Relaxed structures: CoCu3Al6

In CoCu3Al6, one Al atom in 18 (site 6 of 6) was replaced by Si, Zn or Hg. All runs used one cell of 30 atoms, in which the atoms and the lattice relaxed.

CoCu3Al6 (P3m1), relaxed in r2SCAN+rVV10:
{"group": "P3m1", "cell": {"a": 4.071, "c": 9.821}, "sites": [["Al", "1a", 0, 0, 0.2424], ["Al", "1a", 0, 0, 0.7578], ["Al", "1b", "1/3", "2/3", 0.101], ["Al", "1b", "1/3", "2/3", 0.6068], ["Al", "1c", "2/3", "1/3", 0.4258], ["Al", "1c", "2/3", "1/3", 0.9569], ["Co", "1a", 0, 0, 0.9999], ["Cu", "1a", 0, 0, 0.5042], ["Cu", "1b", "1/3", "2/3", 0.354], ["Cu", "1b", "1/3", "2/3", 0.8538]]}

Si substituting for Al (site 6 of 6) in CoCu3Al6 (P3m1), 1 in 18, relaxed in r2SCAN:
{"group": "P31m", "cell": {"a": 7.04, "c": 9.87}, "sites": [["Al", "1a", 0, 0, 0.0437], ["Al", "2b", "1/3", "2/3", 0.043], ["Al", "2b", "1/3", "2/3", 0.5745], ["Al", "3c", 0, 0.3322, 0.2411], ["Al", "3c", 0, 0.3348, 0.7586], ["Al", "3c", 0, 0.6647, 0.3923], ["Al", "3c", 0, 0.6673, 0.8999], ["Co", "3c", 0, 0.3335, 0.9996], ["Cu", "3c", 0, 0.3268, 0.4944], ["Cu", "3c", 0, 0.6661, 0.1463], ["Cu", "3c", 0, 0.6729, 0.647], ["Si", "1a", 0, 0, 0.5764]]}

Si substituting for Al (site 6 of 6) in CoCu3Al6 (P3m1), 1 in 18, relaxed in PBEsol:
{"group": "P31m", "cell": {"a": 7.033, "c": 9.857}, "sites": [["Al", "1a", 0, 0, 0.0444], ["Al", "2b", "1/3", "2/3", 0.0435], ["Al", "2b", "1/3", "2/3", 0.5746], ["Al", "3c", 0, 0.332, 0.2416], ["Al", "3c", 0, 0.3348, 0.7587], ["Al", "3c", 0, 0.6645, 0.3918], ["Al", "3c", 0, 0.6675, 0.8993], ["Co", "3c", 0, 0.3335, 0.9998], ["Cu", "3c", 0, 0.3267, 0.4952], ["Cu", "3c", 0, 0.666, 0.1457], ["Cu", "3c", 0, 0.6728, 0.6462], ["Si", "1a", 0, 0, 0.5772]]}

Si substituting for Al (site 6 of 6) in CoCu3Al6 (P3m1), 1 in 18, relaxed in r2SCAN+rVV10:
{"group": "P31m", "cell": {"a": 7.025, "c": 9.852}, "sites": [["Al", "1a", 0, 0, 0.044], ["Al", "2b", "1/3", "2/3", 0.0433], ["Al", "2b", "1/3", "2/3", 0.5744], ["Al", "3c", 0, 0.3322, 0.2412], ["Al", "3c", 0, 0.3348, 0.7585], ["Al", "3c", 0, 0.6647, 0.3922], ["Al", "3c", 0, 0.6674, 0.8997], ["Co", "3c", 0, 0.3335, 0.9996], ["Cu", "3c", 0, 0.3268, 0.4946], ["Cu", "3c", 0, 0.6661, 0.1462], ["Cu", "3c", 0, 0.6728, 0.6468], ["Si", "1a", 0, 0, 0.5764]]}

Zn substituting for Al (site 6 of 6) in CoCu3Al6 (P3m1), 1 in 18, relaxed in r2SCAN:
{"group": "P31m", "cell": {"a": 7.059, "c": 9.841}, "sites": [["Al", "1a", 0, 0, 0.0423], ["Al", "2b", "1/3", "2/3", 0.0434], ["Al", "2b", "1/3", "2/3", 0.5739], ["Al", "3c", 0, 0.3322, 0.7572], ["Al", "3c", 0, 0.3341, 0.2424], ["Al", "3c", 0, 0.6657, 0.8987], ["Al", "3c", 0, 0.6679, 0.394], ["Co", "3c", 0, 0.3331, 0.0001], ["Cu", "3c", 0, 0.3343, 0.4963], ["Cu", "3c", 0, 0.6658, 0.6457], ["Cu", "3c", 0, 0.6671, 0.1464], ["Zn", "1a", 0, 0, 0.5736]]}

Zn substituting for Al (site 6 of 6) in CoCu3Al6 (P3m1), 1 in 18, relaxed in PBEsol:
{"group": "P31m", "cell": {"a": 7.048, "c": 9.831}, "sites": [["Al", "1a", 0, 0, 0.0427], ["Al", "2b", "1/3", "2/3", 0.0442], ["Al", "2b", "1/3", "2/3", 0.5743], ["Al", "3c", 0, 0.3314, 0.7571], ["Al", "3c", 0, 0.3345, 0.2428], ["Al", "3c", 0, 0.6652, 0.8982], ["Al", "3c", 0, 0.6685, 0.3935], ["Co", "3c", 0, 0.3331, 0.0002], ["Cu", "3c", 0, 0.3342, 0.4969], ["Cu", "3c", 0, 0.6658, 0.6451], ["Cu", "3c", 0, 0.6673, 0.1458], ["Zn", "1a", 0, 0, 0.5739]]}

Zn substituting for Al (site 6 of 6) in CoCu3Al6 (P3m1), 1 in 18, relaxed in r2SCAN+rVV10:
{"group": "P31m", "cell": {"a": 7.043, "c": 9.823}, "sites": [["Al", "1a", 0, 0, 0.0426], ["Al", "2b", "1/3", "2/3", 0.0437], ["Al", "2b", "1/3", "2/3", 0.5739], ["Al", "3c", 0, 0.3321, 0.757], ["Al", "3c", 0, 0.3341, 0.2425], ["Al", "3c", 0, 0.6657, 0.8986], ["Al", "3c", 0, 0.668, 0.3939], ["Co", "3c", 0, 0.3331, 0.0001], ["Cu", "3c", 0, 0.3341, 0.4964], ["Cu", "3c", 0, 0.666, 0.6455], ["Cu", "3c", 0, 0.6671, 0.1462], ["Zn", "1a", 0, 0, 0.5736]]}

Hg substituting for Al (site 6 of 6) in CoCu3Al6 (P3m1), 1 in 18, relaxed in r2SCAN:
{"group": "P31m", "cell": {"a": 7.116, "c": 9.875}, "sites": [["Al", "1a", 0, 0, 0.0422], ["Al", "2b", "1/3", "2/3", 0.043], ["Al", "2b", "1/3", "2/3", 0.5727], ["Al", "3c", 0, 0.3341, 0.241], ["Al", "3c", 0, 0.3346, 0.759], ["Al", "3c", 0, 0.6661, 0.9001], ["Al", "3c", 0, 0.6672, 0.3928], ["Co", "3c", 0, 0.3328, 0.0005], ["Cu", "3c", 0, 0.3449, 0.4919], ["Cu", "3c", 0, 0.6525, 0.6491], ["Cu", "3c", 0, 0.6676, 0.146], ["Hg", "1a", 0, 0, 0.5777]]}

Hg substituting for Al (site 6 of 6) in CoCu3Al6 (P3m1), 1 in 18, relaxed in PBEsol:
{"group": "P31m", "cell": {"a": 7.104, "c": 9.862}, "sites": [["Al", "1a", 0, 0, 0.0426], ["Al", "2b", "1/3", "2/3", 0.0438], ["Al", "2b", "1/3", "2/3", 0.573], ["Al", "3c", 0, 0.3335, 0.7588], ["Al", "3c", 0, 0.3347, 0.2414], ["Al", "3c", 0, 0.6656, 0.8995], ["Al", "3c", 0, 0.6684, 0.3925], ["Co", "3c", 0, 0.3328, 0.0007], ["Cu", "3c", 0, 0.3452, 0.4925], ["Cu", "3c", 0, 0.6522, 0.6485], ["Cu", "3c", 0, 0.6678, 0.1455], ["Hg", "1a", 0, 0, 0.5781]]}

Hg substituting for Al (site 6 of 6) in CoCu3Al6 (P3m1), 1 in 18, relaxed in r2SCAN+rVV10:
{"group": "P31m", "cell": {"a": 7.1, "c": 9.856}, "sites": [["Al", "1a", 0, 0, 0.0424], ["Al", "2b", "1/3", "2/3", 0.0433], ["Al", "2b", "1/3", "2/3", 0.5728], ["Al", "3c", 0, 0.3341, 0.2412], ["Al", "3c", 0, 0.3344, 0.7588], ["Al", "3c", 0, 0.6661, 0.8999], ["Al", "3c", 0, 0.6674, 0.3928], ["Co", "3c", 0, 0.3328, 0.0005], ["Cu", "3c", 0, 0.3448, 0.4921], ["Cu", "3c", 0, 0.6526, 0.6489], ["Cu", "3c", 0, 0.6676, 0.1459], ["Hg", "1a", 0, 0, 0.5778]]}
